Relaxed structures: SbScSeTe2

Sheets with different numbers of (0001) layers were taken from layered SbScSeTe2, stacked as in the bulk. Indices refer to the conventional cell of the ordered crystal (R3m). Each sheet stands free in vacuum, and its atoms and in-plane lattice relaxed.

A sheet of SbScSeTe2 (R3m), 1 layer, relaxed in LDA (CP2K):
5
Lattice="4.0431 0 0 -2.0216 3.5014 0 0 0 19.9957" pbc="T T F"
Te 2.022 1.167 6.611
Sc 0 0 8.155
Se 0 2.334 9.747
Sb 2.022 1.167 11.648
Te 0 0 13.4

A sheet of SbScSeTe2 (R3m), 2 layers, relaxed in LDA (CP2K):
10
Lattice="4.0399 0 0 -2.02 3.4987 0 0 0 29.7303" pbc="T T F"
Te 2.02 1.166 6.549
Sc 0 0 8.11
Se 0 2.332 9.678
Sb 2.02 1.166 11.615
Te 0 0 13.368
Te 0 2.332 16.376
Sc 2.02 1.166 17.952
Se 0 0 19.513
Sb 0 2.332 21.444
Te 2.02 1.166 23.19
